Relaxed structures: ZrO2

Biaxial strain was applied to ZrO2 in the (001) plane. Positive strain is tensile. The atoms and the rest of the lattice relaxed, so that the only stress is the imposed one.

ZrO2 (P42/mnm), +1.2% biaxial strain in the (001) plane, relaxed in PBEsol (VASP):
{"group": "P4_2/mnm", "cell": {"a": 4.912, "c": 3.219}, "sites": [["O", "4g", 0.1945, 0.8055, 0], ["Zr", "2b", 0, 0, 0.5]]}

ZrO2 (P42/mnm), +2.4% biaxial strain in the (001) plane, relaxed in PBEsol (VASP):
{"group": "P4_2/mnm", "cell": {"a": 4.97, "c": 3.197}, "sites": [["O", "4g", 0.1944, 0.8056, 0], ["Zr", "2b", 0, 0, 0.5]]}

ZrO2 (P42/mnm), +3.6% biaxial strain in the (001) plane, relaxed in PBEsol (VASP):
{"group": "P4_2/mnm", "cell": {"a": 5.028, "c": 3.177}, "sites": [["O", "4g", 0.1941, 0.8059, 0], ["Zr", "2b", 0, 0, 0.5]]}

ZrO2 (P42/mnm), +3.6% biaxial strain in the (001) plane, other dimensions held, relaxed in PBEsol (VASP):
{"group": "P4_2/mnm", "cell": {"a": 5.028, "c": 3.243}, "sites": [["O", "4g", 0.1928, 0.8072, 0], ["Zr", "2b", 0, 0, 0.5]]}
